Relaxed structures from a DFT study of SiGe (F-43m) with P on 3.7% of the Si sites (8.7×10²⁰ cm⁻³); ordered alloy, periodic array of neutral dopants, at the undoped r2SCAN lattice

They can include metastable forms, forms that only their symmetry keeps from distorting, and reference structures, such as a clean host or a free molecule. Many lattices were held, and may come from another functional.

A doped cell (Ge27Si26P), relaxed in r2SCAN on the undoped crystal's lattice:
{"group": "F-43m", "cell": {"a": 16.64}, "sites": [["Ge", "4a", 0, 0, 0], ["Ge", "16e", 0.166, 0.166, 0.334], ["Ge", "16e", 0.1667, 0.1667, 0.6667], ["Ge", "24f", 0, 0, 0.3337], ["Ge", "48h", 0.0004, 0.1667, 0.8333], ["P", "4c", 0.25, 0.25, 0.25], ["Si", "16e", 0.0832, 0.0832, 0.9168], ["Si", "16e", 0.0834, 0.0834, 0.5834], ["Si", "24g", 0.0835, 0.25, 0.75], ["Si", "48h", 0.0832, 0.0832, 0.2491]]}
